Relaxed structures: Ba3Sr3As4P2

One point defect at a time was put into Ba3Sr3As4P2: As-on-P antisite; Cu interstitial. The perfect cell has 36 atoms. Its lattice was held, and the atoms relaxed.

A neutral As-on-P antisite in Ba3Sr3As4P2 (P-62m), 36-atom cell, relaxed in r2SCAN:
{"group": "R3m", "cell": {"a": 14.562, "c": 19.28}, "sites": [["As", "3a", 0, 0, 0.937], ["As", "18c", 0.0003, 0.3336, 0.2315], ["As", "18c", 0.0008, 0.3338, 0.1019], ["Ba", "9b", 0.2139, 0.4278, 0.6672], ["Ba", "9b", 0.2145, 0.4291, 0.3334], ["Ba", "9b", 0.2146, 0.4291, 0.9999], ["P", "3a", 0, 0, 0.0632], ["P", "3a", 0, 0, 0.2736], ["P", "3a", 0, 0, 0.3936], ["P", "3a", 0, 0, 0.6066], ["P", "3a", 0, 0, 0.7266], ["Sr", "9b", 0.1007, 0.2014, 0.5001], ["Sr", "9b", 0.101, 0.202, 0.1671], ["Sr", "9b", 0.1021, 0.2042, 0.8321]]}

A neutral As-on-P antisite in Ba3Sr3As4P2 (P-62m), 36-atom cell, relaxed in PBEsol:
{"group": "R3m", "cell": {"a": 14.392, "c": 18.962}, "sites": [["As", "3a", 0, 0, 0.9363], ["As", "18c", 0.0003, 0.3337, 0.2325], ["As", "18c", 0.001, 0.3339, 0.1009], ["Ba", "9b", 0.2141, 0.4283, 0.6673], ["Ba", "9b", 0.2148, 0.4296, 0.3334], ["Ba", "9b", 0.2148, 0.4296, 0.9998], ["P", "3a", 0, 0, 0.0637], ["P", "3a", 0, 0, 0.273], ["P", "3a", 0, 0, 0.3941], ["P", "3a", 0, 0, 0.6062], ["P", "3a", 0, 0, 0.7274], ["Sr", "9b", 0.1004, 0.2009, 0.5001], ["Sr", "9b", 0.1008, 0.2016, 0.1671], ["Sr", "9b", 0.102, 0.204, 0.832]]}

A neutral Cu interstitial in Ba3Sr3As4P2 (P-62m), 36-atom cell, relaxed in r2SCAN:
37
Lattice="-8.4076 0 6.4266 4.2038 -7.2812 6.4266 4.2038 7.2812 6.4266" pbc="T T T"
P -0.016 -0.028 1.229
Sr 1.404 -2.225 3.212
Sr -2.629 0.104 3.212
Sr 1.295 2.243 3.255
P 0.049 0.085 5.25
Ba -1.448 -2.508 6.289
Ba 3.06 -0.001 6.429
Ba -1.531 2.65 6.429
Ba 2.71 -4.679 6.475
Ba -5.407 0.008 6.475
Ba 2.685 4.651 6.47
P 0.045 0.077 7.565
As -0.162 -4.681 8.346
As -3.973 -2.481 8.346
As 4.186 -2.432 8.394
As -4.199 2.41 8.394
As 4.275 2.445 8.362
As -0.02 4.924 8.362
Cu -1.794 -3.107 9.57
Sr 1.3 -2.127 9.646
Sr -2.492 0.062 9.646
Sr 1.318 2.283 9.62
Sr -3.144 -5.446 9.685
Sr 5.809 -0.022 9.667
Sr -2.924 5.02 9.667
As -0.173 -4.734 10.937
As -4.014 -2.517 10.937
As 4.188 -2.407 10.945
As -4.178 2.423 10.945
As 4.262 2.463 10.911
As 0.002 4.923 10.911
P -0.001 -0.002 11.69
Ba 2.991 0.053 12.838
Ba -1.45 2.617 12.838
Ba -1.501 -2.6 12.961
P -0.012 -0.021 13.986
P -0.034 -0.059 18.208

A neutral Cu interstitial in Ba3Sr3As4P2 (P-62m), 36-atom cell, relaxed in PBEsol:
37
Lattice="-8.3092 0 6.3205 4.1546 -7.196 6.3205 4.1546 7.196 6.3205" pbc="T T T"
P -0.019 -0.033 1.225
Sr 1.391 -2.196 3.158
Sr -2.597 0.106 3.158
Sr 1.277 2.213 3.201
P 0.049 0.086 5.152
Ba -1.428 -2.474 6.177
Ba 3.018 -0.006 6.32
Ba -1.515 2.611 6.32
Ba 2.683 -4.631 6.371
Ba -5.352 0.008 6.371
Ba 2.656 4.6 6.368
P 0.041 0.07 7.448
As -0.161 -4.626 8.186
As -3.926 -2.452 8.186
As 4.138 -2.403 8.239
As -4.15 2.382 8.239
As 4.224 2.412 8.204
As -0.023 4.864 8.204
Cu -1.759 -3.046 9.431
Sr -3.103 -5.374 9.522
Sr 1.283 -2.1 9.484
Sr 5.754 -0.022 9.509
Sr -2.46 0.061 9.484
Sr 1.297 2.246 9.461
Sr -2.896 4.972 9.509
As 4.214 2.429 10.75
As -0.004 4.864 10.75
As -0.173 -4.676 10.773
As -3.963 -2.488 10.773
As 4.142 -2.379 10.786
As -4.132 2.398 10.786
P -0.007 -0.012 11.481
Ba 2.95 0.051 12.624
Ba -1.43 2.58 12.624
Ba -1.48 -2.563 12.757
P -0.01 -0.018 13.757
P -0.035 -0.06 17.903
